Relaxed structures from a DFT study of N on O's site in ZrO2 (Pca21)

They can include metastable forms and reference structures, such as a clean host or a free molecule. Learned potentials proposed many of the starting structures, and made any amorphous part.

A periodic cell (NO127Zr64, charge +3), relaxed in r2SCAN:
192
Lattice="0 10.1442 10.1948 0 10.1442 -10.1948 -10.5722 10.1442 0" pbc="T T T"
O -1.22 10.279 -8.928
O -3.88 15.02 -8.911
O -6.503 15.403 -8.913
O -1.714 12.879 -8.494
O -7.227 18.12 -8.346
Zr -8.081 16.391 -7.654
Zr -0.165 8.938 -7.623
Zr -2.847 11.201 -7.628
Zr -5.449 14.026 -7.639
O -1.42 10.324 -6.363
O -4.058 15.03 -6.369
O -6.703 15.396 -6.371
O -9.332 20.113 -6.367
O -8.747 22.572 -6.024
O -3.351 12.335 -5.877
O -0.731 13.032 -5.913
O -0.706 7.956 -5.826
O -5.991 13.023 -5.824
O -8.64 17.399 -5.827
O -3.366 17.427 -5.839
O -5.993 18.082 -5.808
Zr -2.482 8.94 -5.082
Zr -5.12 11.33 -5.095
Zr -7.756 14.029 -5.109
Zr -2.495 14.015 -5.086
Zr -10.406 16.403 -5.12
Zr -5.121 16.388 -5.091
Zr -7.767 19.06 -5.063
Zr -10.419 21.481 -5.109
O -1.211 5.282 -3.834
O -3.856 9.963 -3.825
O -6.499 10.345 -3.809
O -1.205 10.325 -3.824
O -9.161 15.014 -3.819
O -3.859 15.018 -3.817
O -6.511 15.398 -3.814
O -1.208 15.386 -3.82
O -9.142 20.116 -3.828
O -3.862 20.09 -3.818
O -6.491 20.462 -3.809
O -9.124 25.186 -3.798
O -9.824 22.509 -3.351
O -1.928 7.956 -3.273
O -4.567 12.341 -3.287
O -7.237 13.023 -3.266
O -1.912 12.999 -3.312
O -9.852 17.403 -3.284
O -4.573 17.395 -3.268
O -1.922 18.075 -3.296
O -7.199 23.145 -3.323
O -7.22 18.093 -3.249
Zr -0.115 3.959 -2.627
Zr -2.807 6.276 -2.559
Zr -5.445 8.972 -2.56
Zr -0.148 8.961 -2.556
Zr -0.146 14.033 -2.554
Zr -2.807 16.38 -2.554
Zr -8.077 21.461 -2.553
Zr -8.078 11.325 -2.541
Zr -2.794 11.321 -2.548
Zr -5.455 14.025 -2.545
Zr -8.086 16.401 -2.535
Zr -5.431 19.096 -2.541
O -1.433 5.177 -1.293
O -4.059 9.943 -1.272
O -1.416 10.316 -1.276
O -9.375 15.009 -1.256
O -4.076 15.017 -1.27
O -6.724 15.391 -1.264
O -1.423 15.399 -1.272
O -9.346 20.098 -1.277
O -4.046 20.116 -1.266
O -6.696 20.475 -1.268
O -9.353 25.166 -1.263
O -6.702 10.337 -1.25
O -8.636 22.482 -0.75
O -3.314 22.504 -0.75
O -3.344 7.233 -0.706
O -0.717 7.922 -0.739
O -6 7.958 -0.728
O -8.727 12.291 -0.682
O -3.36 12.332 -0.729
O -6.034 13.005 -0.727
O -0.714 13.009 -0.75
O -8.644 17.393 -0.709
O -3.356 17.385 -0.725
O -5.991 18.091 -0.718
O -0.702 18.112 -0.731
O -5.983 23.16 -0.74
O -8.6 27.511 -0.679
O -0.683 2.888 -0.33
Zr -2.625 3.983 -0.055
Zr -10.416 11.08 -0.134
Zr -5.157 6.266 -0.013
Zr -7.736 8.936 0.012
Zr -2.476 8.961 -0.007
Zr -5.113 11.319 -0.006
Zr -7.787 14.006 -0.011
Zr -2.475 14.03 -0.004
Zr -10.413 16.405 0.013
Zr -5.137 16.377 0.001
Zr -7.76 19.11 -0.015
Zr -2.489 19.054 -0.005
Zr -10.406 21.472 -0.005
Zr -5.114 21.471 -0.006
Zr -7.771 24.166 0.003
Zr -10.403 26.539 -0.008
N -0.401 2.698 1.07
O -1.296 5.289 1.283
O -3.843 9.954 1.28
O -9.157 10.146 1.296
O -6.46 10.299 1.303
O -1.207 10.333 1.269
O -9.156 15.018 1.32
O -3.867 15.011 1.277
O -6.522 15.37 1.28
O -1.209 15.401 1.279
O -9.138 20.095 1.275
O -3.877 20.061 1.279
O -6.489 20.485 1.279
O -9.145 25.174 1.285
O -4.591 7.253 1.807
O -1.938 7.98 1.842
O -4.606 12.327 1.833
O -7.337 12.985 1.797
O -1.93 13.025 1.828
O -9.885 17.38 1.846
O -4.592 17.379 1.831
O -7.226 18.104 1.814
O -1.943 18.082 1.834
O -9.846 22.485 1.817
O -4.447 22.523 1.783
O -7.179 23.152 1.817
O -9.84 27.592 1.802
Zr -2.836 6.303 2.542
Zr -0.151 8.977 2.546
Zr -2.8 11.332 2.539
Zr -5.464 14.025 2.546
Zr -2.813 16.378 2.543
Zr -5.464 19.078 2.539
Zr -8.088 21.466 2.548
Zr -5.411 8.935 2.565
Zr -7.939 11.25 2.627
Zr -0.158 14.029 2.55
Zr -8.072 16.425 2.559
Zr -0.165 4.147 2.677
O -1.435 5.317 3.845
O -4.061 9.967 3.83
O -1.417 10.351 3.814
O -4.087 15.005 3.83
O -6.722 15.385 3.835
O -1.433 15.396 3.826
O -9.35 20.119 3.822
O -4.058 20.083 3.82
O -6.697 20.478 3.83
O -9.348 25.179 3.825
O -6.682 10.294 3.866
O -9.342 15.12 3.888
O -6.059 12.964 4.322
O -0.698 7.992 4.397
O -3.346 12.335 4.393
O -0.699 13.047 4.416
O -8.633 17.448 4.378
O -3.346 17.389 4.383
O -5.996 18.09 4.364
O -8.639 22.483 4.386
Zr -2.483 8.977 5.078
Zr -5.108 11.325 5.108
Zr -7.778 14.035 5.097
Zr -2.483 14.034 5.104
Zr -5.122 16.4 5.094
Zr -7.759 19.124 5.1
Zr -10.411 21.476 5.095
Zr -10.402 16.473 5.162
O -1.237 10.341 6.357
O -3.851 15.031 6.385
O -6.496 15.394 6.374
O -9.153 20.123 6.367
O -4.555 12.341 6.901
O -4.57 17.41 6.925
O -7.212 18.102 6.924
O -1.9 13.055 7.013
O -9.839 17.404 6.954
O -9.897 22.459 7.009
Zr -0.182 8.94 7.587
Zr -2.817 11.333 7.615
Zr -5.46 14.022 7.625
Zr -8.062 16.399 7.663
O -1.407 10.325 8.884
O -4.095 15.043 8.915
O -6.706 15.382 8.925
O -9.283 19.956 8.885

A periodic cell (NO127Zr64, atomic moments summing to 0.7 μB), relaxed in r2SCAN:
192
Lattice="0 10.1442 10.1948 0 10.1442 -10.1948 -10.5722 10.1442 0" pbc="T T T"
O -1.201 10.357 -8.917
O -3.868 15.029 -8.917
O -6.504 15.403 -8.916
O -9.144 20.068 -8.922
O -1.94 13.048 -8.359
O -7.216 18.094 -8.369
Zr -0.156 8.965 -7.656
Zr -2.798 11.338 -7.649
Zr -5.45 14.034 -7.648
Zr -8.091 16.4 -7.648
O -1.424 10.337 -6.369
O -4.076 15.033 -6.366
O -6.717 15.401 -6.365
O -9.352 20.102 -6.37
O -0.708 7.957 -5.823
O -3.352 12.338 -5.819
O -5.996 13.027 -5.82
O -0.709 13.044 -5.812
O -8.637 17.406 -5.818
O -3.361 17.417 -5.824
O -5.997 18.09 -5.819
O -8.607 22.453 -5.765
Zr -2.477 8.966 -5.104
Zr -5.123 11.331 -5.101
Zr -7.77 14.033 -5.099
Zr -2.487 14.034 -5.092
Zr -10.413 16.404 -5.101
Zr -5.126 16.399 -5.096
Zr -7.766 19.1 -5.09
Zr -10.403 21.488 -5.104
O -1.218 5.261 -3.823
O -3.858 9.959 -3.819
O -6.5 10.33 -3.821
O -1.215 10.337 -3.82
O -9.147 15.031 -3.818
O -3.861 15.031 -3.813
O -6.503 15.403 -3.815
O -1.215 15.404 -3.811
O -9.147 20.1 -3.816
O -3.857 20.104 -3.817
O -6.5 20.476 -3.811
O -9.144 25.175 -3.81
O -1.934 7.958 -3.276
O -4.58 12.336 -3.272
O -7.22 13.026 -3.273
O -1.94 13.031 -3.265
O -9.865 17.409 -3.272
O -4.578 17.408 -3.269
O -7.22 18.097 -3.268
O -1.934 18.095 -3.279
O -9.87 22.478 -3.258
O -7.219 23.177 -3.26
Zr -0.168 3.888 -2.56
Zr -2.804 6.261 -2.556
Zr -5.446 8.961 -2.553
Zr -0.162 8.967 -2.555
Zr -8.085 11.322 -2.564
Zr -2.805 11.329 -2.552
Zr -8.094 16.4 -2.553
Zr -8.092 21.474 -2.552
Zr -5.449 14.033 -2.548
Zr -0.164 14.034 -2.545
Zr -2.805 16.402 -2.55
Zr -5.447 19.107 -2.547
O -1.426 5.263 -1.275
O -4.07 9.959 -1.27
O -6.709 10.336 -1.27
O -1.428 10.335 -1.27
O -9.361 15.029 -1.27
O -4.074 15.034 -1.267
O -6.716 15.406 -1.269
O -1.43 15.406 -1.264
O -9.357 20.103 -1.269
O -4.074 20.106 -1.269
O -6.715 20.478 -1.266
O -9.357 25.174 -1.266
O -0.732 2.874 -0.761
O -3.352 7.265 -0.726
O -5.994 7.951 -0.728
O -0.711 7.959 -0.725
O -8.643 12.34 -0.735
O -3.356 12.337 -0.723
O -6.001 13.03 -0.719
O -0.712 13.029 -0.717
O -8.638 17.408 -0.724
O -3.354 17.41 -0.723
O -5.996 18.1 -0.721
O -0.707 18.099 -0.724
O -8.637 22.478 -0.721
O -3.356 22.483 -0.726
O -5.993 23.173 -0.721
O -8.635 27.545 -0.72
Zr -2.481 3.891 -0.006
Zr -5.126 6.253 -0.006
Zr -7.764 8.956 -0.006
Zr -2.483 8.964 -0.004
Zr -10.405 11.325 -0.048
Zr -5.126 11.33 -0.006
Zr -7.774 14.037 -0.008
Zr -2.486 14.036 -0.001
Zr -10.413 16.409 -0.013
Zr -5.128 16.401 -0.001
Zr -7.768 19.107 -0.002
Zr -2.483 19.104 -0.005
Zr -10.411 21.474 -0.004
Zr -5.124 21.475 -0.001
Zr -7.768 24.176 -0.002
Zr -10.41 26.544 0
O -1.24 5.297 1.269
O -3.86 9.963 1.278
O -6.497 10.325 1.281
O -1.216 10.336 1.277
O -9.16 15.024 1.283
O -3.863 15.034 1.28
O -6.511 15.399 1.279
O -1.219 15.405 1.28
O -9.145 20.103 1.278
O -3.851 20.107 1.279
O -6.5 20.475 1.28
O -9.145 25.17 1.281
O -4.58 7.264 1.819
O -1.941 7.967 1.83
O -4.592 12.338 1.826
N -9.86 12.355 1.823
O -7.255 13.023 1.823
O -1.94 13.03 1.826
O -9.867 17.405 1.824
O -4.578 17.41 1.823
O -7.221 18.098 1.826
O -1.933 18.109 1.82
O -9.866 22.48 1.825
O -4.577 22.481 1.827
O -7.221 23.17 1.824
O -9.869 27.54 1.832
Zr -2.82 6.268 2.543
Zr -0.163 8.964 2.544
Zr -8.072 11.296 2.55
Zr -2.807 11.331 2.545
Zr -5.455 14.037 2.549
Zr -0.163 14.034 2.545
Zr -2.804 16.407 2.544
Zr -5.444 19.109 2.546
Zr -8.091 21.474 2.544
Zr -0.193 3.967 2.56
Zr -5.444 8.958 2.552
Zr -8.092 16.404 2.551
O -1.448 5.287 3.846
O -4.066 9.961 3.828
O -6.696 10.313 3.847
O -1.427 10.337 3.824
O -9.36 15.044 3.842
O -4.075 15.035 3.823
O -6.716 15.403 3.828
O -1.43 15.407 3.824
O -9.357 20.105 3.822
O -4.067 20.108 3.826
O -6.711 20.477 3.826
O -9.36 25.175 3.829
O -0.707 7.962 4.376
O -3.353 12.337 4.369
O -5.99 13.028 4.37
O -0.709 13.029 4.37
O -8.639 17.414 4.373
O -3.352 17.411 4.37
O -5.993 18.1 4.37
O -8.637 22.48 4.371
Zr -2.482 8.965 5.092
Zr -5.123 11.328 5.097
Zr -7.769 14.026 5.101
Zr -2.484 14.036 5.087
Zr -10.412 16.412 5.109
Zr -5.125 16.402 5.094
Zr -7.766 19.107 5.09
Zr -10.411 21.475 5.089
O -1.215 10.333 6.372
O -3.858 15.032 6.373
O -6.499 15.403 6.377
O -9.145 20.103 6.365
O -4.577 12.336 6.921
O -1.937 13.026 6.905
O -9.86 17.407 6.927
O -4.577 17.408 6.92
O -7.221 18.099 6.92
O -9.862 22.476 6.919
Zr -0.164 8.958 7.635
Zr -2.804 11.333 7.641
Zr -5.445 14.034 7.644
Zr -8.086 16.4 7.646
O -1.437 10.314 8.913
O -4.067 15.032 8.923
O -6.711 15.402 8.926
O -9.343 20.091 8.905

A periodic cell (NO127Zr64, charge +2, atomic moments summing to 0.7 μB), relaxed in r2SCAN:
192
Lattice="0 10.1442 10.1948 0 10.1442 -10.1948 -10.5722 10.1442 0" pbc="T T T"
O -1.269 10.254 -8.961
O -3.834 14.988 -8.921
O -6.489 15.406 -8.911
O -1.576 12.813 -8.419
O -7.244 18.131 -8.339
Zr -0.17 8.962 -7.648
Zr -2.879 11.18 -7.626
Zr -5.438 14.031 -7.645
Zr -8.085 16.4 -7.644
O -1.414 10.345 -6.372
O -4.065 15.029 -6.367
O -6.71 15.396 -6.37
O -9.339 20.113 -6.367
O -8.738 22.576 -5.99
O -3.345 12.329 -5.866
O -0.703 7.964 -5.827
O -5.988 13.024 -5.824
O -0.714 13.084 -5.79
O -8.644 17.396 -5.819
O -3.373 17.427 -5.85
O -6.002 18.083 -5.813
Zr -2.471 8.942 -5.083
Zr -5.127 11.334 -5.088
Zr -7.772 14.034 -5.101
Zr -2.498 14.014 -5.069
Zr -10.418 16.397 -5.101
Zr -5.124 16.392 -5.093
Zr -7.777 19.064 -5.067
Zr -10.418 21.489 -5.101
O -1.227 5.27 -3.824
O -3.859 9.959 -3.823
O -6.501 10.344 -3.8
O -1.211 10.335 -3.823
O -9.153 15.027 -3.813
O -3.865 15.029 -3.812
O -6.51 15.402 -3.814
O -1.213 15.396 -3.8
O -9.146 20.122 -3.826
O -3.859 20.102 -3.815
O -6.498 20.463 -3.811
O -9.128 25.19 -3.776
O -1.929 7.963 -3.273
O -4.571 12.346 -3.289
O -7.234 13.021 -3.269
O -1.933 13.017 -3.267
O -9.861 17.415 -3.279
O -4.574 17.406 -3.274
O -7.229 18.094 -3.25
O -1.924 18.071 -3.304
O -9.834 22.503 -3.319
O -7.205 23.152 -3.309
Zr -0.167 3.89 -2.576
Zr -2.812 6.272 -2.575
Zr -0.153 8.968 -2.552
Zr -5.456 8.961 -2.542
Zr -8.096 11.329 -2.541
Zr -2.806 11.322 -2.545
Zr -5.462 14.029 -2.546
Zr -0.151 14.035 -2.544
Zr -8.103 16.392 -2.539
Zr -2.808 16.385 -2.547
Zr -5.442 19.096 -2.544
Zr -8.083 21.467 -2.549
O -1.431 5.274 -1.282
O -4.075 9.953 -1.269
O -1.426 10.323 -1.275
O -4.083 15.012 -1.27
O -6.727 15.396 -1.265
O -1.429 15.396 -1.264
O -9.35 20.105 -1.276
O -4.069 20.106 -1.267
O -6.706 20.476 -1.269
O -6.729 10.331 -1.245
O -9.379 15.028 -1.248
O -9.352 25.173 -1.25
O -0.783 2.855 -0.82
O -3.358 7.256 -0.725
O -0.707 7.949 -0.723
O -6.016 7.952 -0.711
O -8.728 12.332 -0.704
O -3.367 12.329 -0.72
O -6.038 13.009 -0.727
O -0.713 13.014 -0.734
O -8.649 17.4 -0.703
O -3.37 17.373 -0.723
O -5.999 18.092 -0.715
O -0.727 18.087 -0.741
O -8.637 22.484 -0.74
O -3.354 22.487 -0.739
O -5.996 23.162 -0.741
O -8.62 27.54 -0.691
Zr -10.512 11.246 -0.158
Zr -2.501 3.934 -0.097
Zr -5.13 6.255 -0.018
Zr -7.782 8.968 0.024
Zr -2.48 8.96 -0.006
Zr -5.129 11.324 -0.003
Zr -7.798 14.019 -0.012
Zr -2.484 14.027 -0.004
Zr -10.418 16.41 0.011
Zr -5.144 16.376 0
Zr -7.768 19.112 -0.017
Zr -2.503 19.054 -0.011
Zr -10.411 21.474 -0.003
Zr -5.124 21.472 -0.013
Zr -7.767 24.17 0.009
Zr -10.41 26.545 -0.004
O -1.254 5.228 1.288
O -3.852 9.947 1.282
O -9.181 10.174 1.285
O -6.474 10.305 1.303
O -1.215 10.331 1.272
O -9.158 15.005 1.338
O -3.873 15.011 1.276
O -6.528 15.38 1.287
O -1.213 15.402 1.28
O -3.909 20.044 1.276
O -9.149 20.09 1.276
O -6.506 20.487 1.281
O -9.137 25.184 1.293
N -0.224 2.356 1.642
O -4.591 7.237 1.81
O -1.933 7.951 1.824
O -4.616 12.328 1.828
O -7.338 12.989 1.8
O -1.938 13.024 1.822
O -4.602 17.377 1.835
O -7.236 18.107 1.817
O -1.95 18.079 1.838
O -9.844 22.49 1.808
O -4.437 22.513 1.794
O -7.171 23.151 1.813
O -9.845 27.605 1.797
O -9.886 17.373 1.86
Zr -2.831 6.272 2.535
Zr -0.161 8.974 2.545
Zr -2.812 11.333 2.539
Zr -5.473 14.025 2.546
Zr -0.161 14.032 2.545
Zr -2.818 16.381 2.544
Zr -5.477 19.077 2.537
Zr -8.092 21.469 2.544
Zr -5.423 8.93 2.558
Zr -7.972 11.257 2.621
Zr -8.074 16.434 2.57
Zr -0.121 4.161 2.736
O -4.076 9.963 3.832
O -1.435 10.34 3.812
O -4.097 15.016 3.82
O -6.726 15.39 3.841
O -1.433 15.405 3.824
O -9.357 20.122 3.818
O -4.059 20.077 3.821
O -6.7 20.482 3.832
O -9.36 25.182 3.829
O -1.452 5.322 3.869
O -6.696 10.3 3.858
O -9.327 15.15 3.932
O -6.058 12.977 4.333
O -0.703 7.994 4.393
O -3.37 12.34 4.366
O -0.713 13.032 4.367
O -3.347 17.391 4.392
O -8.639 17.464 4.386
O -6.002 18.091 4.362
O -8.639 22.489 4.365
Zr -2.494 8.972 5.082
Zr -5.117 11.326 5.105
Zr -7.773 14.04 5.119
Zr -2.489 14.037 5.081
Zr -5.128 16.401 5.093
Zr -7.761 19.132 5.104
Zr -10.416 21.48 5.085
Zr -10.413 16.493 5.192
O -1.231 10.339 6.359
O -3.866 15.033 6.37
O -6.498 15.397 6.381
O -9.153 20.111 6.37
O -4.575 12.338 6.908
O -1.944 13.036 6.89
O -4.581 17.409 6.927
O -7.217 18.102 6.925
O -9.875 22.466 6.93
O -9.845 17.412 6.968
Zr -0.185 8.958 7.612
Zr -2.813 11.346 7.62
Zr -5.449 14.027 7.634
Zr -8.064 16.405 7.676
O -1.45 10.293 8.88
O -4.052 15.02 8.912
O -6.697 15.389 8.931
O -9.347 20.032 8.905

A periodic cell (NO127Zr64, charge +5), relaxed in r2SCAN:
192
Lattice="0 10.1442 10.1948 0 10.1442 -10.1948 -10.5722 10.1442 0" pbc="T T T"
O -1.185 10.388 -8.901
O -3.873 15.018 -8.897
O -6.517 15.447 -8.906
O -1.649 13.036 -8.38
O -7.263 18.196 -8.317
Zr -0.159 8.984 -7.617
Zr -2.784 11.349 -7.65
Zr -5.456 14.055 -7.648
Zr -8.094 16.422 -7.642
O -6.726 15.421 -6.361
O -1.398 10.388 -6.295
O -4.107 15.076 -6.338
O -9.269 20.174 -6.347
O -0.293 12.893 -5.961
O -3.24 12.406 -5.868
O -8.763 22.575 -5.931
O -0.669 8.029 -5.782
O -5.963 13.038 -5.818
O -8.648 17.416 -5.802
O -3.377 17.425 -5.809
O -5.987 18.105 -5.83
Zr -2.504 8.936 -5.075
Zr -5.109 11.347 -5.094
Zr -7.767 14.033 -5.111
Zr -10.423 16.396 -5.098
Zr -5.159 16.424 -5.065
Zr -7.723 19.054 -5.082
Zr -2.617 14.113 -5.008
Zr -10.444 21.153 -4.853
O -1.22 5.25 -3.835
O -3.844 9.988 -3.808
O -6.488 10.352 -3.818
O -9.15 15.019 -3.842
O -3.876 15.062 -3.776
O -6.506 15.392 -3.807
O -1.216 15.365 -3.83
O -9.143 20.017 -3.765
O -3.869 20.107 -3.818
O -6.515 20.488 -3.807
O -9.125 25.188 -3.79
O -1.237 10.21 -3.704
O -1.835 12.928 -3.441
O -9.809 22.46 -3.351
O -1.929 7.91 -3.265
O -4.526 12.394 -3.31
O -7.227 13.025 -3.259
O -7.201 18.081 -3.288
O -1.925 18.087 -3.296
O -7.19 23.18 -3.304
O -9.878 17.354 -3.22
O -4.579 17.419 -3.243
Zr -0.16 3.888 -2.579
Zr -2.81 6.247 -2.553
Zr -8.087 11.326 -2.554
Zr -8.075 16.378 -2.572
Zr -5.456 8.969 -2.549
Zr -2.804 11.337 -2.52
Zr -5.469 14.036 -2.526
Zr -0.143 14.021 -2.539
Zr -2.81 16.447 -2.503
Zr -5.444 19.119 -2.529
Zr -8.059 21.489 -2.505
Zr -0.163 8.858 -2.43
O -1.408 5.249 -1.298
O -4.084 9.969 -1.266
O -9.326 15.022 -1.299
O -4.085 15.043 -1.254
O -6.715 15.42 -1.259
O -1.426 15.391 -1.285
O -9.354 20.125 -1.252
O -4.059 20.111 -1.255
O -6.7 20.491 -1.251
O -9.366 25.187 -1.257
O -6.728 10.337 -1.25
O -1.452 10.322 -1.228
O -3.384 12.372 -0.757
O -0.748 12.999 -0.792
O -8.65 22.515 -0.754
O -0.703 2.904 -0.706
O -3.371 7.269 -0.716
O -6.036 7.955 -0.719
O -0.74 7.965 -0.653
O -8.706 12.319 -0.671
O -6.042 13.021 -0.724
O -8.656 17.44 -0.737
O -3.357 17.409 -0.689
O -6.002 18.109 -0.71
O -0.732 18.103 -0.741
O -3.334 22.49 -0.732
O -5.991 23.172 -0.72
O -8.642 27.557 -0.709
Zr -10.491 11.259 -0.167
Zr -10.372 16.427 -0.089
Zr -2.506 3.906 -0.045
Zr -5.133 6.249 -0.021
Zr -7.773 8.948 -0.002
Zr -2.521 8.977 0.031
Zr -5.104 11.349 -0.025
Zr -7.786 14.023 -0.044
Zr -2.492 14.059 0.001
Zr -5.149 16.404 0.014
Zr -7.754 19.134 0.005
Zr -2.491 19.097 0.019
Zr -10.427 21.479 0.011
Zr -5.105 21.482 0.015
Zr -7.776 24.19 0.021
Zr -10.424 26.557 -0.003
O -1.365 5.477 1.182
O -9.241 14.994 1.239
O -3.864 9.999 1.289
O -9.183 10.238 1.279
O -6.452 10.31 1.269
O -1.214 10.352 1.297
O -3.885 15.034 1.281
O -6.555 15.369 1.289
O -1.229 15.429 1.272
O -9.148 20.098 1.289
O -3.841 20.122 1.296
O -6.487 20.488 1.291
O -9.155 25.217 1.286
O -4.608 7.27 1.801
O -4.634 12.352 1.823
O -7.394 13.006 1.839
O -1.943 13.042 1.805
O -4.586 17.416 1.838
O -7.222 18.11 1.836
O -9.846 22.511 1.8
O -4.471 22.533 1.812
O -7.19 23.175 1.823
O -9.842 27.649 1.789
O -1.991 8.034 1.907
O -9.896 17.342 1.855
O -1.923 18.142 1.861
Zr -0.32 4.309 2.387
Zr -0.166 8.972 2.545
Zr -7.841 11.187 2.486
Zr -0.16 14.047 2.549
Zr -8.078 16.447 2.527
Zr -2.809 16.402 2.523
Zr -2.9 6.34 2.555
Zr -5.392 8.952 2.56
Zr -2.796 11.355 2.559
Zr -5.455 14.049 2.559
Zr -5.428 19.132 2.56
Zr -8.092 21.479 2.552
N -9.737 12.976 3.616
O -1.445 5.214 3.823
O -4.055 9.971 3.837
O -1.417 10.349 3.831
O -4.073 15.032 3.819
O -1.426 15.438 3.819
O -6.669 15.474 3.839
O -9.349 20.096 3.83
O -4.031 20.152 3.827
O -6.698 20.498 3.833
O -9.361 25.2 3.816
O -6.65 10.332 3.857
O -9.342 15.02 3.854
O -6.111 12.999 4.344
O -0.708 7.956 4.387
O -3.389 12.365 4.369
O -0.717 13.036 4.364
O -8.622 17.373 4.386
O -3.333 17.412 4.362
O -5.971 18.142 4.389
O -8.642 22.486 4.371
Zr -2.483 8.986 5.086
Zr -5.101 11.343 5.116
Zr -2.474 14.055 5.089
Zr -5.078 16.454 5.087
Zr -7.755 19.126 5.092
Zr -10.409 21.478 5.092
Zr -7.623 14.227 5.204
Zr -10.412 16.469 5.167
O -1.229 10.333 6.37
O -3.867 15.035 6.377
O -6.478 15.443 6.396
O -9.142 20.101 6.372
O -4.572 12.339 6.925
O -1.934 13.028 6.917
O -9.864 17.4 6.94
O -4.569 17.431 6.915
O -7.228 18.115 6.929
O -9.876 22.449 6.956
Zr -0.176 8.958 7.61
Zr -2.812 11.336 7.623
Zr -5.422 14.021 7.68
Zr -8.082 16.436 7.699
O -1.427 10.325 8.904
O -4.054 15.023 8.935
O -6.704 15.398 8.932
O -9.362 20.056 8.911
